Relaxed structures: Pt2Pd3

Films of Pt2Pd3 with (001) faces were cut to different thicknesses. Each has the bulk's composition, and bare surfaces. Indices refer to the conventional cell of the ordered crystal (Immm). On the cubic axes of the simpler crystal in which Pd and Pt aren't told apart, (001) is of the type {110}. The in-plane lattice was held at the bulk's, and all atoms relaxed.

The (001) surface of Pt2Pd3 (Immm), 7.0 Å film, relaxed in PBE (VASP):
5
Lattice="3.9635 0 0 0 2.7847 0 0 0 18.5834" pbc="T T F"
Pd 1.982 1.392 6.586
Pt 0 0 7.834
Pd 1.982 1.392 9.292
Pt 0 0 10.75
Pd 1.982 1.392 11.997

The (001) surface of Pt2Pd3 (Immm), 13.9 Å film, relaxed in PBE (VASP):
10
Lattice="3.9635 0 0 0 2.7847 0 0 0 25.5459" pbc="T T F"
Pd 1.982 1.392 6.585
Pt 0 0 7.839
Pd 1.982 1.392 9.304
Pt 0 0 10.684
Pd 1.982 1.392 12.076
Pd 0 0 13.47
Pt 1.982 1.392 14.862
Pd 0 0 16.242
Pt 1.982 1.392 17.707
Pd 0 0 18.961

The (001) surface of Pt2Pd3 (Immm), 20.9 Å film, relaxed in PBE (VASP):
15
Lattice="3.9635 0 0 0 2.7847 0 0 0 32.5085" pbc="T T F"
Pd 1.982 1.392 6.584
Pt 0 0 7.84
Pd 1.982 1.392 9.306
Pt 0 0 10.683
Pd 1.982 1.392 12.085
Pd 0 0 13.468
Pt 1.982 1.392 14.867
Pd 0 0 16.254
Pt 1.982 1.392 17.642
Pd 0 0 19.041
Pd 1.982 1.392 20.424
Pt 0 0 21.825
Pd 1.982 1.392 23.203
Pt 0 0 24.669
Pd 1.982 1.392 25.925
